InGa5BAs7 (R3m)

The starting structure is that of GaAs (F-43m), with 1/7 of the Ga replaced by In and 1/7 of the Ga replaced by B in one ordered arrangement.

We optimised the atoms and lattice with plane-wave r2SCAN in our DFT code, keeping the symmetry. For comparison we relaxed it with PBEsol (our DFT code) and the machine-learned potential PET-OMAD-S.

Computing times, on virtual CPUs of a shared AMD EPYC server
Method | k-points | One run
r2SCAN (our DFT code) | 8×8×8 | 2.1 min on 4 CPUs
r2SCAN (VASP) | 8×8×8 | not given
PBEsol (our DFT code) | 8×8×8 | 3 min on 2 CPUs
r2SCAN+SOC (our DFT code) | 8×8×8 | 4.1 min on 6 CPUs
HSE06 (our DFT code) | 3×3×3 | 1.8 min on 2 CPUs
PET-OMAD-S | n/a | under 1 s on 1 CPU
One run is the wall time to compute the 14-atom cell from scratch, at fixed geometry with those k-points, plus any analysis of its bands, orbitals and charges, which differs between methods. Semilocal runs correct the energies, forces and stresses of HSE06 (our DFT code) for a coarse k-mesh, and a single run's time leaves them out.

The hardness isn't simulated, but is estimated as 0.151 times the shear modulus, by Teter's empirical rule. In tests on known covalent crystals, that was typically within 20% of the measured hardness, and at times 50% off. It leaves out the hardening of real samples by alloying, dopants and other defects.

The crystal is trigonal (R3m). Its primitive cell in extended XYZ format, in Å:
14
Lattice="-1.9851 3.4383 0 1.9851 3.4383 0 1.9851 -1.1461 -22.8421" pbc="T T T"
B 1.985 3.438 -10.032
Ga 0 2.292 -22.787
Ga 0 2.292 -3.228
Ga 0 2.292 -12.938
Ga 1.985 1.146 -16.219
Ga 1.985 3.438 -19.502
As 1.985 3.438 -2.393
As 0 2.292 -5.658
As 0 4.584 -9.404
As 1.985 3.438 -12.098
As 0 2.292 -15.382
As 1.985 1.146 -18.666
As 1.985 3.438 -21.95
In 0 4.584 -6.771

Property | Method and value
Formation energy (eV/atom) | r2SCAN gives −0.277, PBEsol gives −0.141, PET-OMAD-S gives −0.140
Bulk modulus (GPa) | PBEsol gives 71, PET-OMAD-S gives 67
Vickers hardness estimate (GPa) | PBEsol gives 6.1, PET-OMAD-S gives 5.3
Shear modulus (GPa) | PBEsol gives 41, PET-OMAD-S gives 35

The tight-binding model GFN1-xTB disagrees on the Vickers hardness estimate, giving 3.7 GPa.

At 0 K, PBEsol finds no imaginary vibration at the zone centre.